Tetragonal CuCa2GaTe4 from first principles

This crystal was modelled from CuZn2GaTe4 (I-42m) by replacing Zn by Ca.

r2SCAN: meta-GGA DFT (VASP), gave the structure
HSE06: hybrid DFT (VASP), at the r2SCAN geometry
PBEsol: plane-wave DFT (VASP), relaxed for itself
MACE-MPA-0: machine-learned potential, relaxed for itself

Computing times, on virtual CPUs of a shared Intel Xeon server
Method | k-points | One run
r2SCAN (VASP) | 9×9×9 | not given
r2SCAN (GPAW) | 9×9×9 | 14 min on 8 CPUs
PBEsol (VASP) | 9×9×9 | not given
TASK (VASP) | 9×9×9 | not given
M06-2X (VASP) | 5×5×5 | not given
HSE06 (VASP) | 5×5×5 | not given
MACE-MPA-0 | n/a | under 1 s on 1 CPU
One run is the wall time to compute the 8-atom cell from scratch, at fixed geometry with those k-points, plus any analysis of its bands, orbitals and charges, which differs between methods.

Spin-orbit coupling is left out of the properties listed below, though the crystal holds Te.

data_CuCa2GaTe4
_symmetry_space_group_name_H-M 'I-42m'
_symmetry_Int_Tables_number 121
_cell_length_a 6.376
_cell_length_b 6.376
_cell_length_c 13.821
_cell_angle_alpha 90
_cell_angle_beta 90
_cell_angle_gamma 90
loop_
_atom_site_label
_atom_site_fract_x
_atom_site_fract_y
_atom_site_fract_z
Cu1 0 0 0
Ca1 0 0.5 0.25
Ga1 0 0 0.5
Te1 0.2505 0.2505 0.3976

Ca has 4 Te at 3.04 Å; Ga has 4 Te at 2.67 Å; Cu has 4 Te at 2.66 Å.

At 0 K, MACE-MPA-0 finds almost no stiffness against one strain.

Property | r2SCAN | HSE06 | PBEsol | MACE-MPA-0
Band gap (eV) | 1.07 | 1.66 | 0.69 | n/a
Formation energy (eV/atom) | −0.886 | n/a | −0.691 | −0.766
Volume per atom (Å³) | 35.12 | n/a | 34.03 | 36.37
Harmonic-mean electron mass (m_e) | 0.200 | n/a | 0.157 | n/a
Harmonic-mean hole mass (m_e) | 1.27 | n/a | 1.00 | n/a

In r2SCAN the gap is indirect; the valence edge is mainly Te p and Cu d. M06-2X typically makes a semiconductor's gap 2.3 eV too wide. The hybrid M06-2X in the program VASP disagrees on the band gap, giving 3.99 eV.